Relaxed structures: CuZnSe2

One point defect at a time was put into CuZnSe2: Se-on-Cu antisite; Se vacancy (next to 3 Cu and 1 Zn). The perfect cell has 28 atoms. Its lattice was held, and the atoms relaxed.

A neutral Se-on-Cu antisite in CuZnSe2 (R3m), 28-atom cell, relaxed in PBEsol (VASP):
{"group": "R3", "cell": {"a": 10.295, "c": 19.235}, "sites": [["Cu", "9b", 0.047, 0.2341, 0.4529], ["Cu", "9b", 0.1426, 0.7098, 0.7866], ["Se", "3a", 0, 0, 0.159], ["Se", "3a", 0, 0, 0.6505], ["Se", "3a", 0, 0, 0.791], ["Se", "9b", 0.0488, 0.2376, 0.3297], ["Se", "9b", 0.0513, 0.2581, 0.829], ["Se", "9b", 0.1417, 0.7142, 0.6636], ["Se", "9b", 0.1436, 0.7147, 0.1567], ["Zn", "3a", 0, 0, 0.284], ["Zn", "9b", 0.0476, 0.2379, 0.9556], ["Zn", "9b", 0.1364, 0.7165, 0.2811]]}

A neutral Se vacancy (next to 3 Cu and 1 Zn) in CuZnSe2 (R3m), 28-atom cell, relaxed in PBEsol (VASP):
{"group": "R3", "cell": {"a": 10.295, "c": 19.235}, "sites": [["Cu", "3a", 0, 0, 0.5035], ["Cu", "9b", 0.0518, 0.2387, 0.1672], ["Cu", "9b", 0.0933, 0.7253, 0.4915], ["Se", "3a", 0, 0, 0.3793], ["Se", "9b", 0.0419, 0.2347, 0.54], ["Se", "9b", 0.0514, 0.2469, 0.044], ["Se", "9b", 0.1456, 0.715, 0.3757], ["Se", "9b", 0.1506, 0.7173, 0.8738], ["Zn", "3a", 0, 0, 0.0297], ["Zn", "9b", 0.0506, 0.2401, 0.6645], ["Zn", "9b", 0.1411, 0.7072, 0.9983]]}
